Crystal record: WSnS4 (P-3m1)

WSnS4 was derived from WReS4 (P-3m1; itself made from WS2 by substitution) by replacing Re by Sn.

Our DFT code relaxed the cell in PBE+D3(BJ), with our DFT code's soft PAW datasets, plane waves to 420 eV, Gaussian smearing of 0.1 eV.

Computing times, on virtual CPUs of a shared Intel Xeon (Granite Rapids) server
Method | k-points | One run
PBE+D3(BJ) (our DFT code) | 11×11×1 | 36 s on 1 CPU
r2SCAN (VASP) | 11×11×1 | not given
One run is the wall time to compute the 12-atom cell from scratch, at fixed geometry with those k-points, plus any analysis of its bands, orbitals and charges, which differs between methods.

The formation energy's elemental references include the S8 molecule.

Trigonal, P-3m1 (No. 164), with a = 3.362 Å, c = 24.010 Å
S 2d (1/3, 2/3, 0.3052), 2d (2/3, 1/3, 0.0611), 2d (1/3, 2/3, 0.4423), 2d (2/3, 1/3, 0.1866)
W 2d (1/3, 2/3, 0.1238)
Sn 2d (2/3, 1/3, 0.3738)

Sn has 6 S at 2.54 to 2.55 Å; W has 6 S at 2.46 Å.

Method | Formation energy (eV/atom) | Volume per atom (Å³) | Highest TO phonon at Γ (cm⁻¹)
PBE+D3(BJ) | −0.496 | 19.58 | 406

It has no band gap in PBE+D3(BJ). Local-orbital vdW-DF-cx in the program SIESTA disagrees on the formation energy, giving −0.640 eV/atom.

At 0 K, PBE+D3(BJ) finds almost no stiffness against one strain.